Relaxed structures: ZrTiVN3

In ZrTiVN3, one Zr atom in 4 was replaced by Hf or Ta. All runs used one cell of 24 atoms, in which the atoms and the lattice relaxed.

Hf substituting for Zr in ZrTiVN3 (P3m1), 1 in 4, relaxed in r2SCAN (VASP) (doubtful: the cells may differ in a second way, such as a distortion that only some of them made, so their differences needn't come from the stated change):
{"group": "P3m1", "cell": {"a": 6.131, "c": 7.422}, "sites": [["Hf", "1a", 0, 0, 0.9992], ["N", "1a", 0, 0, 0.5046], ["N", "1b", "1/3", "2/3", 0.1911], ["N", "1c", "2/3", "1/3", 0.8176], ["N", "3d", 0.0027, 0.5014, 0.4943], ["N", "3d", 0.1661, 0.3322, 0.8206], ["N", "3d", 0.329, 0.1645, 0.1826], ["Ti", "1b", "1/3", "2/3", 0.6459], ["Ti", "3d", 0.3366, 0.1683, 0.6546], ["V", "1c", "2/3", "1/3", 0.3536], ["V", "3d", 0.1545, 0.3091, 0.3376], ["Zr", "3d", 0.5002, 0.0005, 0.0063]]}

Hf substituting for Zr in ZrTiVN3 (P3m1), 1 in 4, relaxed in PBEsol (VASP) (doubtful: the cells may differ in a second way, such as a distortion that only some of them made, so their differences needn't come from the stated change):
{"group": "P3m1", "cell": {"a": 6.074, "c": 7.378}, "sites": [["Hf", "1a", 0, 0, 0], ["N", "1a", 0, 0, 0.5031], ["N", "1b", "1/3", "2/3", 0.195], ["N", "1c", "2/3", "1/3", 0.8163], ["N", "3d", 0.0018, 0.5009, 0.4933], ["N", "3d", 0.166, 0.3321, 0.8187], ["N", "3d", 0.3298, 0.1649, 0.1851], ["Ti", "1b", "1/3", "2/3", 0.6489], ["Ti", "3d", 0.3349, 0.1675, 0.6545], ["V", "1c", "2/3", "1/3", 0.3489], ["V", "3d", 0.1564, 0.3127, 0.3388], ["Zr", "3d", 0.5001, 0.0001, 0.0056]]}

Ta substituting for Zr in ZrTiVN3 (P3m1), 1 in 4, relaxed in r2SCAN (VASP) (doubtful: the cells may differ in a second way, such as a distortion that only some of them made, so their differences needn't come from the stated change):
{"group": "P3m1", "cell": {"a": 6.124, "c": 7.404}, "sites": [["N", "1a", 0, 0, 0.5031], ["N", "1b", "1/3", "2/3", 0.1889], ["N", "1c", "2/3", "1/3", 0.8198], ["N", "3d", 0.0041, 0.5021, 0.494], ["N", "3d", 0.1652, 0.3303, 0.8212], ["N", "3d", 0.3359, 0.1679, 0.1829], ["Ta", "1a", 0, 0, 0.0067], ["Ti", "1b", "1/3", "2/3", 0.6411], ["Ti", "3d", 0.3352, 0.1676, 0.6561], ["V", "1c", "2/3", "1/3", 0.3696], ["V", "3d", 0.1517, 0.3033, 0.3306], ["Zr", "3d", 0.0002, 0.5001, 0.0056]]}

Ta substituting for Zr in ZrTiVN3 (P3m1), 1 in 4, relaxed in PBEsol (VASP) (doubtful: the cells may differ in a second way, such as a distortion that only some of them made, so their differences needn't come from the stated change):
{"group": "P3m1", "cell": {"a": 6.063, "c": 7.362}, "sites": [["N", "1a", 0, 0, 0.5024], ["N", "1b", "1/3", "2/3", 0.1941], ["N", "1c", "2/3", "1/3", 0.8176], ["N", "3d", 0.0026, 0.5013, 0.4927], ["N", "3d", 0.1651, 0.3302, 0.8195], ["N", "3d", 0.3328, 0.1664, 0.1843], ["Ta", "1a", 0, 0, 0.0035], ["Ti", "1b", "1/3", "2/3", 0.6447], ["Ti", "3d", 0.3338, 0.1669, 0.6566], ["V", "1c", "2/3", "1/3", 0.3616], ["V", "3d", 0.1534, 0.3068, 0.3338], ["Zr", "3d", 0.0002, 0.5001, 0.005]]}
